Relaxed structures: SnSi7C8

A uniaxial stress strained SnSi7C8 along [0001]. Positive strain is tensile. Indices refer to the conventional cell of the ordered crystal (R3m). The atoms and the rest of the lattice relaxed, so that the only stress is the imposed one.

SnSi7C8 (R3m), -0.5% uniaxial strain along [0001], relaxed in PBE (VASP):
{"group": "R3m", "cell": {"a": 3.16, "c": 61.849}, "sites": [["C", "3a", 0, 0, 0.0006], ["C", "3a", 0, 0, 0.1222], ["C", "3a", 0, 0, 0.2529], ["C", "3a", 0, 0, 0.3745], ["C", "3a", 0, 0, 0.4957], ["C", "3a", 0, 0, 0.6267], ["C", "3a", 0, 0, 0.7483], ["C", "3a", 0, 0, 0.8798], ["Si", "3a", 0, 0, 0.0311], ["Si", "3a", 0, 0, 0.1528], ["Si", "3a", 0, 0, 0.2834], ["Si", "3a", 0, 0, 0.405], ["Si", "3a", 0, 0, 0.6573], ["Si", "3a", 0, 0, 0.7789], ["Si", "3a", 0, 0, 0.9096], ["Sn", "3a", 0, 0, 0.5313]]}

SnSi7C8 (R3m), -1% uniaxial strain along [0001], relaxed in PBE (VASP):
{"group": "R3m", "cell": {"a": 3.162, "c": 61.538}, "sites": [["C", "3a", 0, 0, 0.1202], ["C", "3a", 0, 0, 0.2517], ["C", "3a", 0, 0, 0.3733], ["C", "3a", 0, 0, 0.5043], ["C", "3a", 0, 0, 0.6256], ["C", "3a", 0, 0, 0.7472], ["C", "3a", 0, 0, 0.8778], ["C", "3a", 0, 0, 0.9994], ["Si", "3a", 0, 0, 0.0904], ["Si", "3a", 0, 0, 0.2211], ["Si", "3a", 0, 0, 0.3427], ["Si", "3a", 0, 0, 0.595], ["Si", "3a", 0, 0, 0.7166], ["Si", "3a", 0, 0, 0.8472], ["Si", "3a", 0, 0, 0.9688], ["Sn", "3a", 0, 0, 0.4687]]}

SnSi7C8 (R3m), -1.5% uniaxial strain along [0001], relaxed in PBE (VASP):
{"group": "R3m", "cell": {"a": 3.164, "c": 61.227}, "sites": [["C", "3a", 0, 0, 0.1203], ["C", "3a", 0, 0, 0.2517], ["C", "3a", 0, 0, 0.3733], ["C", "3a", 0, 0, 0.5044], ["C", "3a", 0, 0, 0.6256], ["C", "3a", 0, 0, 0.7472], ["C", "3a", 0, 0, 0.8778], ["C", "3a", 0, 0, 0.9995], ["Si", "3a", 0, 0, 0.0904], ["Si", "3a", 0, 0, 0.2211], ["Si", "3a", 0, 0, 0.3427], ["Si", "3a", 0, 0, 0.5949], ["Si", "3a", 0, 0, 0.7166], ["Si", "3a", 0, 0, 0.8472], ["Si", "3a", 0, 0, 0.9688], ["Sn", "3a", 0, 0, 0.4687]]}

SnSi7C8 (R3m), -1.5% uniaxial strain along [0001], other dimensions held, relaxed in PBE (VASP):
{"group": "R3m", "cell": {"a": 3.159, "c": 61.227}, "sites": [["C", "3a", 0, 0, 0.1203], ["C", "3a", 0, 0, 0.2517], ["C", "3a", 0, 0, 0.3733], ["C", "3a", 0, 0, 0.5044], ["C", "3a", 0, 0, 0.6256], ["C", "3a", 0, 0, 0.7472], ["C", "3a", 0, 0, 0.8778], ["C", "3a", 0, 0, 0.9994], ["Si", "3a", 0, 0, 0.0904], ["Si", "3a", 0, 0, 0.2211], ["Si", "3a", 0, 0, 0.3427], ["Si", "3a", 0, 0, 0.5949], ["Si", "3a", 0, 0, 0.7166], ["Si", "3a", 0, 0, 0.8472], ["Si", "3a", 0, 0, 0.9688], ["Sn", "3a", 0, 0, 0.4687]]}
